Crystal record: HfWCoSi2 (I-4m2)

The starting structure is that of Co2ZrSi2 (I4/mmm), with half of the Co replaced by W and Zr replaced by Hf in one ordered arrangement.

How was it computed?
The geometry is from PBEsol (VASP, 450 eV cutoff) under symmetry constraints. Single-point runs followed with r2SCAN+rVV10 (VASP). Values from the machine-learned potential PET-OMat-S follow a separate relaxation.

Computing times, on virtual CPUs of a shared Intel Xeon server
Method | k-points | One run
PBEsol (VASP) | 11×11×11 | 3.3 min on 1 CPU
r2SCAN+rVV10 (VASP) | 11×11×11 | 16 min on 1 CPU
PET-OMat-S | n/a | under 1 s on 1 CPU
One run is the wall time to compute the 5-atom cell from scratch, at fixed geometry with those k-points, plus any analysis of its bands, orbitals and charges, which differs between methods.

A machine-learned potential finds that this structure, once disturbed, distorts and gains at least 15 meV per atom. The density of states is a broadened average over interpolated bands, and can be 20% or more from the value at the Fermi level itself. Bulk HfWCoSi2 was computed with parallel spins. At its relaxed geometry under PBEsol, the lower of two antiparallel starts ends within 15 meV per magnetic atom, so the true order is left open.

What does the calculation predict?
Property | PBEsol | PET-OMat-S | r2SCAN+rVV10
Formation energy (eV/atom) | −0.350 | −0.318 | n/a
Spin moment per atom (μB) | 0.19 | n/a | 0.39
Volume per atom (Å³) | 14.76 | 15.11 | n/a
Density of states at E_F (states/eV per atom) | 0.87 | n/a | 0.59

It has no band gap in PBEsol, and the states at the Fermi level are mainly Co d and W d.

What is known of its stability?
At 0 K, PET-OMat-S finds it unstable against strain.

Where are the atoms?
The crystal is tetragonal, I-4m2 (No. 119), with a = 3.726 Å, c = 10.627 Å. Its sites are Si 4e (0, 0, 0.3930); Co 2c (0, 1/2, 1/4); Hf 2a (0, 0, 0); W 2d (1/2, 0, 1/4).